Monoclinic Na3Ag2Cl5 from first principles

The starting structure is that of NaCl (Fm-3m), with 2/5 of the Na replaced by Ag in one ordered arrangement.

We optimised the atoms and lattice with plane-wave PBE in GPAW, keeping the symmetry. For comparison we relaxed it with the machine-learned potential SevenNet-l3i5+D3(BJ).

Computing times, on virtual CPUs of a shared server
Method | k-points | One run
PBE (GPAW) | 6×6×6 | 4.2 min on 8 CPUs
SevenNet-l3i5+D3(BJ) | n/a | under 1 s on 1 CPU
One run is the wall time to compute the 10-atom cell from scratch, at fixed geometry with those k-points, plus any analysis of its bands, orbitals and charges, which differs between methods.

data_Na3Ag2Cl5
_symmetry_space_group_name_H-M 'C2/m'
_symmetry_Int_Tables_number 12
_cell_length_a 13.126
_cell_length_b 4.027
_cell_length_c 9.791
_cell_angle_alpha 90
_cell_angle_beta 119.32
_cell_angle_gamma 90
loop_
_atom_site_label
_atom_site_fract_x
_atom_site_fract_y
_atom_site_fract_z
Na1 0.4009 0 0.099
Na2 0 0 0.5
Cl1 0 0 0
Cl2 0.2001 0 0.7994
Cl3 0.3975 0 0.5998
Ag1 0.2 0 0.2987

Na has 6 Cl at 2.81 to 2.85 Å; Ag has 6 Cl at 2.81 to 2.82 Å.

Band gap (eV): PBE gives 2.48
Formation energy (eV/atom): PBE gives −1.289, SevenNet-l3i5+D3(BJ) gives −1.371
Volume per atom (Å³): PBE gives 22.56, SevenNet-l3i5+D3(BJ) gives 21.53
Bulk modulus (GPa): PBE gives 30, SevenNet-l3i5+D3(BJ) gives 35
Harmonic-mean electron mass (m_e): PBE gives 0.376
Shear modulus (GPa): PBE gives 10, SevenNet-l3i5+D3(BJ) gives 12
Debye temperature from elasticity (K): PBE gives 205, SevenNet-l3i5+D3(BJ) gives 221
Highest TO phonon at Γ (cm⁻¹): PBE gives 194, SevenNet-l3i5+D3(BJ) gives 199

In PBE the gap is indirect; the valence edge is mainly Ag d and Cl p; the conduction edge is mainly Ag s and Cl s.

At 0 K, PBE finds no imaginary vibration at the zone centre.